Relaxed structures: Pb2SnS2Se

In Pb2SnS2Se, one Se atom in 6 (next to 3 Pb and 3 Sn) was replaced by P or Cl. All runs used one cell of 36 atoms, in which the atoms and the lattice relaxed.

Pb2SnS2Se (P1), relaxed in r2SCAN:
36
Lattice="-4.0455 -3.0012 -8.0843 -2.7302 -6.0748 8.128 -6.7145 9.0304 -0.024" pbc="T T T"
Pb -6.705 0.012 -6.84
Pb -9.454 3.027 -5.482
S -9.289 6.086 -5.253
Pb -5.322 -2.949 -4.048
S -5.563 -0.038 -3.975
Sn -8.025 0.039 -2.875
Sn -8.005 6.075 -2.897
Se -8.043 -3.09 -2.586
Se -8.023 2.946 -2.609
Pb -4.117 0.036 -1.381
Pb -10.852 3.03 -1.382
S -10.944 -0.023 -1.251
S -4.189 3.018 -1.272
S -4.209 -3.018 -1.249
Sn -6.634 -2.943 -0.077
Sn -13.369 0.052 -0.078
Sn -6.613 3.093 -0.1
S -6.721 -6.354 0.099
S -6.701 -0.319 0.077
S -6.68 5.717 0.054
Pb -2.68 -3.023 1.267
Pb -9.415 -0.028 1.265
Se -9.55 -3.04 1.428
Se -2.794 0 1.407
Se -9.529 2.995 1.406
Pb -5.45 -6.043 2.648
Pb -5.429 -0.008 2.625
S -5.284 -2.984 2.876
S -5.264 3.051 2.854
Pb -8.011 3.047 4.035
S -1.538 -3.072 4.131
Pb -8.031 -2.988 4.057
S -8.273 -0.077 4.13
Sn -4 -2.995 5.232
Se -4.018 -6.124 5.52
Pb -6.827 -0.004 6.725

P substituting for Se (next to 3 Pb and 3 Sn) in Pb2SnS2Se (P1), 1 in 6, relaxed in r2SCAN:
36
Lattice="-4.0205 -2.9858 -8.0939 -2.7386 -6.0043 8.1353 -6.6845 8.9346 0.0002" pbc="T T T"
Pb -6.652 -0.02 -6.826
Pb -9.422 2.93 -5.463
S -9.25 6.01 -5.141
Pb -5.282 -2.97 -4.042
S -5.523 -0.011 -3.973
Sn -7.969 0.015 -2.862
Sn -7.947 6.137 -2.889
Se -8.033 -2.967 -2.555
Se -7.988 3.052 -2.561
Pb -3.945 0.033 -1.434
S -4.195 -2.989 -1.252
S -10.886 -0.04 -1.277
Pb -10.822 2.976 -1.346
S -4.142 2.981 -1.278
Sn -6.62 -2.925 -0.076
Sn -6.578 3.027 -0.097
S -6.739 -6.29 0.044
S -6.737 -0.319 0.119
S -6.667 5.643 0.098
Pb -2.669 -3.015 1.265
Pb -9.387 -0.06 1.254
Se -2.782 -0.011 1.416
Se -9.49 2.946 1.412
Se -9.531 -3.027 1.454
Pb -5.424 -0.032 2.622
Pb -5.412 -6.02 2.697
S -5.279 -2.978 2.913
S -5.22 3.005 2.913
Pb -8.01 -2.993 4.084
S -1.557 -3.005 4.14
Pb -8.077 2.97 4.102
S -8.263 -0.034 4.155
Sn -3.975 -3.113 5.236
P -4.038 -5.931 5.502
Pb -6.805 -0.013 6.749
Sn -9.389 3.02 7.873

P substituting for Se (next to 3 Pb and 3 Sn) in Pb2SnS2Se (P1), 1 in 6, relaxed in PBEsol:
36
Lattice="-3.9555 -2.9489 -7.9509 -2.6628 -5.8997 7.9648 -6.5926 8.8296 0.0062" pbc="T T T"
Pb -6.574 -0.003 -6.651
Pb -9.284 2.951 -5.339
S -9.137 5.887 -5.127
Pb -5.197 -2.935 -3.96
S -5.402 -0.008 -3.915
Sn -7.884 6.028 -2.753
Sn -7.899 0.005 -2.726
Se -7.904 -2.981 -2.567
Se -7.878 2.96 -2.555
Pb -3.926 0.021 -1.399
S -4.016 -2.937 -1.273
S -10.609 -0.006 -1.294
Pb -10.643 2.957 -1.337
S -3.992 2.952 -1.277
S -6.657 -6.07 -0.061
Sn -6.496 -2.865 -0.018
S -6.638 -0.173 0.011
Sn -6.478 3.012 -0.012
S -6.604 5.714 0.023
Pb -2.633 -2.951 1.286
Pb -9.245 -0.016 1.272
Se -2.654 -0.008 1.35
Se -9.251 2.927 1.345
Se -9.272 -2.963 1.368
Pb -5.341 0.017 2.594
Pb -5.297 -5.896 2.686
S -5.223 -2.964 2.741
S -5.2 2.937 2.757
S -1.477 -2.953 4.041
Pb -7.853 -2.94 4.008
S -8.074 -0.015 4.042
Pb -7.942 2.949 4.036
Sn -3.935 -3.057 5.239
P -3.96 -5.888 5.363
Pb -6.689 0.006 6.608
Sn -2.649 -5.815 7.765

Cl substituting for Se (next to 3 Pb and 3 Sn) in Pb2SnS2Se (P1), 1 in 6, relaxed in r2SCAN:
36
Lattice="-4.0665 -2.9903 -8.0497 -2.779 -6.1492 8.1469 -6.6752 9.0123 -0.0668" pbc="T T T"
Pb -6.693 -0.018 -6.822
Pb -9.425 3.006 -5.467
S -9.363 6.062 -5.52
Pb -5.314 -3.005 -4.019
S -5.61 -0.052 -3.982
Sn -8.031 -0.034 -2.876
Se -8.083 3.051 -2.678
Sn -7.877 5.888 -2.725
Se -8.087 -3.036 -2.607
Pb -4.181 -0.024 -1.335
Pb -10.87 2.951 -1.347
S -4.201 2.984 -1.288
S -4.236 -3.068 -1.221
S -10.94 -0.088 -1.194
Sn -6.593 3.043 -0.099
S -6.74 5.696 -0.122
Sn -6.634 -2.985 -0.037
S -6.685 -0.338 -0.004
Sn -13.29 -0.032 0.143
S -6.793 -6.39 0.182
Pb -2.716 -3.071 1.312
Pb -9.429 -0.101 1.32
Se -9.585 -3.136 1.447
Se -2.807 -0.043 1.404
Se -9.526 2.92 1.412
Pb -5.439 -0.052 2.621
Pb -5.508 -6.116 2.673
S -5.358 3.021 2.805
S -5.34 -3.003 2.872
Pb -7.961 2.964 4.035
Pb -8.026 -3.108 4.087
S -1.571 -3.088 4.138
S -8.31 -0.168 4.176
Sn -4.016 -2.941 5.229
Cl -4.1 -6.045 5.427
Pb -6.812 -0.083 6.752

Cl substituting for Se (next to 3 Pb and 3 Sn) in Pb2SnS2Se (P1), 1 in 6, relaxed in PBEsol:
36
Lattice="-4.0077 -2.9483 -7.9283 -2.6877 -6.0176 7.9814 -6.5911 8.8876 -0.0602" pbc="T T T"
Pb -6.637 0.005 -6.66
Pb -9.317 2.975 -5.365
S -9.263 5.946 -5.434
Pb -5.234 -2.962 -3.941
S -5.452 -0.013 -3.933
Sn -7.921 -0.023 -2.696
Sn -7.848 5.813 -2.659
Se -7.971 -3.033 -2.603
Se -7.96 2.952 -2.643
Pb -10.693 2.936 -1.361
S -4.06 -2.985 -1.258
S -10.658 -0.04 -1.27
Pb -4.1 -0.005 -1.33
S -4.032 2.968 -1.294
S -6.64 -0.182 -0.081
S -6.663 5.75 -0.12
Sn -6.525 -2.945 0.02
Sn -6.499 3 -0.013
S -6.706 -6.126 0.054
Sn -13.105 -0.006 0.09
Pb -2.661 -2.997 1.314
Pb -9.268 -0.057 1.3
Se -2.669 -0.025 1.333
Se -9.295 2.909 1.323
Se -9.32 -3.041 1.351
Pb -5.426 -5.961 2.578
Pb -5.349 -0.021 2.603
S -5.289 -2.994 2.707
S -5.309 2.949 2.668
Pb -7.891 -3.035 4.009
S -1.467 -3.007 4.032
S -8.101 -0.085 4.033
Pb -7.828 2.921 3.96
Sn -3.963 -2.926 5.22
Cl -4.026 -6.022 5.314
Pb -6.698 -0.059 6.609
